Computed properties of LiCuAg6O4 (I222)

This crystal was built from LiAg3O2 (Ibam) by replacing 50% of the Li by Cu in an ordered pattern.

Method
PBE: plane-wave DFT (VASP), gave the structure
MACE-MPA-0: machine-learned potential, relaxed for itself

Computing times, on virtual CPUs of a shared server
Method | k-points | One run
PBE (VASP) | 7×7×7 | 4.1 min on 4 CPUs
MACE-MPA-0 | n/a | under 1 s on 1 CPU
One run is the wall time to compute the 12-atom cell from scratch, at fixed geometry with those k-points, plus any analysis of its bands, orbitals and charges, which differs between methods.

Structure
{"space_group": "I222 (No. 23)", "abc_angstrom": [5.843, 6.234, 9.761], "angles": [90, 90, 90], "sites": [["Cu", "2d", 0, 0.5, 0], ["Li", "2c", 0, 0, 0.5], ["O", "8k", 0.2398, 0.187, 0.4086], ["Ag", "8k", 0.0009, 0.2525, 0.2443], ["Ag", "4e", 0.253, 0, 0]]}

Li has 4 O at 2.03 Å; Cu has 4 O at 2.11 Å.

Properties
Method | Band gap (eV) | Formation energy (eV/atom) | Volume per atom (Å³) | Bulk modulus (GPa)
PBE | 0.03 | −0.360 | 14.82 | n/a
MACE-MPA-0 | n/a | −0.438 | 14.75 | 76

Stability
At 0 K, MACE-MPA-0 finds no imaginary vibration at the zone centre.